Relaxed structures: FeN2

Films of FeN2 with (010) faces were cut to different thicknesses. Each has the bulk's composition, and bare surfaces. The in-plane lattice was held at the bulk's, and all atoms relaxed.

FeN2 (Pnnm), relaxed in r2SCAN+rVV10 (our DFT code):
{"group": "Pnnm", "cell": {"a": 3.809, "b": 4.592, "c": 2.559}, "sites": [["Fe", "2a", 0, 0, 0], ["N", "4g", 0.1304, 0.4055, 0]]}

The (010) surface of FeN2 (Pnnm), 4.6 Å film, spin-polarized, relaxed in r2SCAN (our DFT code):
6
Lattice="2.5705 0 0 0 3.8137 0 0 0 16.158" pbc="T T F"
N 0 0.61 6.226
Fe 1.285 1.907 6.232
N 0 3.203 6.226
Fe 0 0 9.926
N 1.285 1.297 9.932
N 1.285 2.517 9.932

The (010) surface of FeN2 (Pnnm), 4.6 Å film, spin-polarized, relaxed in PBEsol (our DFT code):
6
Lattice="2.5278 0 0 0 3.8231 0 0 0 16.158" pbc="T T F"
N 0 0.606 6.177
Fe 1.264 1.912 6.189
N 0 3.217 6.177
Fe 0 0 9.969
N 1.264 1.306 9.981
N 1.264 2.518 9.981

The (010) surface of FeN2 (Pnnm), 4.6 Å film, spin-polarized, relaxed in r2SCAN+rVV10 (our DFT code):
6
Lattice="2.5591 0 0 0 3.8095 0 0 0 16.158" pbc="T T F"
N 0 0.61 6.322
Fe 1.28 1.905 6.327
N 0 3.2 6.322
Fe 0 0 9.831
N 1.28 1.295 9.836
N 1.28 2.514 9.836

The (010) surface of FeN2 (Pnnm), 6.8 Å film, relaxed in r2SCAN (our DFT code):
9
Lattice="2.5705 0 0 0 3.8137 0 0 0 18.4404" pbc="T T F"
N 0 3.195 6.602
Fe 1.285 1.883 6.99
N 0 0.478 7.227
N 1.285 2.418 8.8
Fe 0 0 9.22
N 1.285 1.395 9.64
N 0 3.336 11.214
Fe 1.285 1.931 11.45
N 0 0.619 11.838

The (010) surface of FeN2 (Pnnm), 6.8 Å film, relaxed in PBEsol (our DFT code):
9
Lattice="2.5278 0 0 0 3.8231 0 0 0 18.4404" pbc="T T F"
N 0 3.197 6.65
Fe 1.264 1.891 6.985
N 0 0.477 7.274
N 1.264 2.425 8.8
Fe 0 0 9.22
N 1.264 1.398 9.64
N 0 3.346 11.167
Fe 1.264 1.932 11.456
N 0 0.626 11.791

The (010) surface of FeN2 (Pnnm), 6.8 Å film, relaxed in r2SCAN+rVV10 (our DFT code):
9
Lattice="2.5591 0 0 0 3.8095 0 0 0 18.4404" pbc="T T F"
N 0 3.196 6.603
Fe 1.28 1.884 6.991
N 0 0.478 7.241
N 1.28 2.416 8.798
Fe 0 0 9.22
N 1.28 1.394 9.642
N 0 3.331 11.2
Fe 1.28 1.926 11.449
N 0 0.613 11.837

The (010) surface of FeN2 (Pnnm), 6.8 Å film, relaxed in LDA (CP2K):
9
Lattice="2.5072 0 0 0 3.797 0 0 0 18.4404" pbc="T T F"
N 0 3.176 6.675
Fe 1.254 1.883 6.996
N 0 0.483 7.308
N 1.254 2.412 8.799
Fe 0 0 9.22
N 1.254 1.385 9.641
N 0 3.313 11.133
Fe 1.254 1.914 11.445
N 0 0.621 11.766

The (010) surface of FeN2 (Pnnm), 9.1 Å film, spin-polarized, relaxed in r2SCAN (our DFT code):
12
Lattice="2.5705 0 0 0 3.8137 0 0 0 20.7229" pbc="T T F"
N 0 1.09 6.582
Fe 1.285 2.375 7.036
N 0 3.777 7.088
N 1.285 1.945 8.908
Fe 0 3.294 9.145
N 1.285 0.866 9.6
N 0 2.773 11.123
Fe 1.285 1.388 11.578
N 0 0.038 11.815
N 1.285 1.87 13.634
Fe 0 0.468 13.687
N 1.285 2.997 14.141

The (010) surface of FeN2 (Pnnm), 9.1 Å film, spin-polarized, relaxed in PBEsol (our DFT code):
12
Lattice="2.5278 0 0 0 3.8231 0 0 0 20.7229" pbc="T T F"
N 0 1.096 6.712
Fe 1.264 2.369 7.123
N 0 3.758 7.134
N 1.264 1.972 8.937
Fe 0 3.311 9.176
N 1.264 0.875 9.626
N 0 2.786 11.096
Fe 1.264 1.4 11.547
N 0 0.06 11.786
Fe 0 0.458 13.6
N 1.264 1.846 13.589
N 1.264 3.008 14.01

The (010) surface of FeN2 (Pnnm), 9.1 Å film, spin-polarized, relaxed in r2SCAN+rVV10 (our DFT code):
12
Lattice="2.5591 0 0 0 3.8095 0 0 0 20.7229" pbc="T T F"
N 0 1.087 6.591
Fe 1.28 2.369 7.042
N 0 3.772 7.109
N 1.28 1.944 8.91
Fe 0 3.294 9.148
N 1.28 0.868 9.609
N 0 2.773 11.114
Fe 1.28 1.389 11.575
N 0 0.039 11.813
N 1.28 1.867 13.614
Fe 0 0.464 13.681
N 1.28 2.991 14.132

The (010) surface of FeN2 (Pnnm), 11.4 Å film, relaxed in r2SCAN (our DFT code):
15
Lattice="2.5705 0 0 0 3.8137 0 0 0 23.0053" pbc="T T F"
N 0 1.391 6.72
N 0 0.202 6.995
Fe 1.285 2.666 6.994
N 1.285 2.45 8.868
Fe 0 3.784 9.248
N 1.285 1.366 9.602
N 0 3.308 11.075
Fe 1.285 1.907 11.503
N 0 0.506 11.93
N 1.285 2.448 13.403
Fe 0 0.03 13.757
N 1.285 1.363 14.137
Fe 1.285 1.148 16.012
N 0 3.611 16.011
N 0 2.422 16.285

The (010) surface of FeN2 (Pnnm), 11.4 Å film, relaxed in PBEsol (our DFT code):
15
Lattice="2.5278 0 0 0 3.8231 0 0 0 23.0053" pbc="T T F"
N 0 1.569 6.732
N 0 0.404 7.129
Fe 1.264 2.847 7.131
N 1.264 2.466 8.941
Fe 0 3.801 9.215
N 1.264 1.362 9.644
N 0 3.318 11.076
Fe 1.264 1.912 11.503
N 0 0.505 11.929
N 1.264 2.461 13.362
Fe 0 0.022 13.79
N 1.264 1.358 14.064
Fe 1.264 0.976 15.874
N 0 3.42 15.877
N 0 2.254 16.274

The (010) surface of FeN2 (Pnnm), 11.4 Å film, relaxed in r2SCAN+rVV10 (our DFT code):
15
Lattice="2.5591 0 0 0 3.8095 0 0 0 23.0053" pbc="T T F"
N 0 1.405 6.721
N 0 0.222 7.022
Fe 1.28 2.679 7.01
N 1.28 2.447 8.875
Fe 0 3.78 9.248
N 1.28 1.362 9.61
N 0 3.304 11.074
Fe 1.28 1.905 11.503
N 0 0.506 11.931
N 1.28 2.447 13.396
Fe 0 0.03 13.757
N 1.28 1.362 14.13
Fe 1.28 1.13 15.995
N 0 3.588 15.984
N 0 2.404 16.284

The (010) surface of FeN2 (Pnnm), 11.4 Å film, relaxed in LDA (CP2K):
15
Lattice="2.5072 0 0 0 3.797 0 0 0 23.0053" pbc="T T F"
N 0 1.565 6.767
N 0 0.403 7.194
Fe 1.254 2.827 7.173
N 1.254 2.45 8.961
Fe 0 3.777 9.226
N 1.254 1.347 9.666
N 0 3.292 11.076
Fe 1.254 1.898 11.503
N 0 0.505 11.929
N 1.254 2.45 13.339
Fe 0 0.02 13.78
N 1.254 1.347 14.044
Fe 1.254 0.97 15.832
N 0 3.394 15.811
N 0 2.232 16.238
